Relaxed structures: TiWCN

A uniaxial stress strained TiWCN along [0001]. Positive strain is tensile. The atoms and the rest of the lattice relaxed, so that the only stress is the imposed one.

TiWCN (P3m1), -1% uniaxial strain along [0001], spin-polarized, relaxed in PBEsol (VASP):
{"group": "P3m1", "cell": {"a": 2.893, "c": 5.505}, "sites": [["C", "1b", "1/3", "2/3", 0.4942], ["N", "1b", "1/3", "2/3", 0.0045], ["Ti", "1c", "2/3", "1/3", 0.7495], ["W", "1c", "2/3", "1/3", 0.2518]]}

TiWCN (P3m1), -2% uniaxial strain along [0001], spin-polarized, relaxed in PBEsol (VASP):
{"group": "P3m1", "cell": {"a": 2.897, "c": 5.449}, "sites": [["C", "1b", "1/3", "2/3", 0.4949], ["N", "1b", "1/3", "2/3", 0.0038], ["Ti", "1c", "2/3", "1/3", 0.7495], ["W", "1c", "2/3", "1/3", 0.2518]]}

TiWCN (P3m1), -3% uniaxial strain along [0001], spin-polarized, relaxed in PBEsol (VASP):
{"group": "P3m1", "cell": {"a": 2.902, "c": 5.393}, "sites": [["C", "1b", "1/3", "2/3", 0.4954], ["N", "1b", "1/3", "2/3", 0.0033], ["Ti", "1c", "2/3", "1/3", 0.7496], ["W", "1c", "2/3", "1/3", 0.2517]]}

TiWCN (P3m1), -3% uniaxial strain along [0001], other dimensions held, spin-polarized, relaxed in PBEsol (VASP):
{"group": "P3m1", "cell": {"a": 2.889, "c": 5.393}, "sites": [["C", "1b", "1/3", "2/3", 0.4957], ["N", "1b", "1/3", "2/3", 0.003], ["Ti", "1c", "2/3", "1/3", 0.7497], ["W", "1c", "2/3", "1/3", 0.2517]]}
